Relaxed structures: SnS2

Biaxial strain was applied to SnS2 in the (0001) plane. Positive strain is tensile. The atoms and the rest of the lattice relaxed, so that the only stress is the imposed one.

SnS2 (P-3m1), -1.2% biaxial strain in the (0001) plane, relaxed in PBE+D3(BJ) (VASP):
{"group": "P-3m1", "cell": {"a": 3.623, "c": 5.859}, "sites": [["S", "2d", "1/3", "2/3", 0.2549], ["Sn", "1a", 0, 0, 0]]}

SnS2 (P-3m1), +1.2% biaxial strain in the (0001) plane, relaxed in PBE+D3(BJ) (VASP):
{"group": "P-3m1", "cell": {"a": 3.711, "c": 5.735}, "sites": [["S", "2d", "1/3", "2/3", 0.2551], ["Sn", "1a", 0, 0, 0]]}

SnS2 (P-3m1), +2.4% biaxial strain in the (0001) plane, relaxed in PBE+D3(BJ) (VASP):
{"group": "P-3m1", "cell": {"a": 3.755, "c": 5.662}, "sites": [["S", "2d", "1/3", "2/3", 0.2556], ["Sn", "1a", 0, 0, 0]]}

SnS2 (P-3m1), +2.4% biaxial strain in the (0001) plane, other dimensions held, relaxed in PBE+D3(BJ) (VASP):
{"group": "P-3m1", "cell": {"a": 3.755, "c": 5.799}, "sites": [["S", "2d", "1/3", "2/3", 0.2502], ["Sn", "1a", 0, 0, 0]]}
